In3O4Cl (P4/mmm)

This crystal was built from Y3O4Cl (P4/mmm; itself made from GdBi2O4I by substitution) by replacing Y by In.

Method
The geometry is from PBEsol (VASP, 520 eV cutoff) under symmetry constraints. Values from the machine-learned potential MACE-MPA-0 follow a separate relaxation.

Computing times, on virtual CPUs of a shared server
Method | k-points | One run
PBEsol (VASP) | 10×10×5 | 2.9 min on 1 CPU
SCAN (VASP) | 10×10×5 | 5.1 min on 4 CPUs
MACE-MPA-0 | n/a | under 1 s on 1 CPU
One run is the wall time to compute the 8-atom cell from scratch, at fixed geometry with those k-points, plus any analysis of its bands, orbitals and charges, which differs between methods.

A machine-learned potential finds that this structure, once disturbed, distorts and gains at least 177 meV per atom. The density of states is a broadened average over interpolated bands, and can be 20% or more from the value at the Fermi level itself. The orbitals' densities at the program's own Fermi level add up to more than the PBEsol density of states. Two such values in three are over 10% too low, and some by half.

Structure
The crystal is tetragonal (P4/mmm). Its primitive cell in fractional coordinates:
a, b, c = 3.836, 3.836, 8.364 Å; α, β, γ = 90°, 90°, 90°
O 0.5 0 0.157
O 0 0.5 0.157
O 0 0.5 0.843
O 0.5 0 0.843
Cl 0 0 0.5
In 0 0 0
In 0.5 0.5 0.7459
In 0.5 0.5 0.2541

Stability
At 0 K, MACE-MPA-0 finds it unstable, with imaginary vibration at the zone centre (down to 93i cm⁻¹).

Properties
Property | Method and value
Formation energy (eV/atom) | PBEsol gives −1.255, MACE-MPA-0 gives −1.364
Volume per atom (Å³) | PBEsol gives 15.38, MACE-MPA-0 gives 15.47
Density of states at E_F (states/eV per atom) | PBEsol gives 0.04

It has no band gap in PBEsol, and the states at the Fermi level are mainly O p.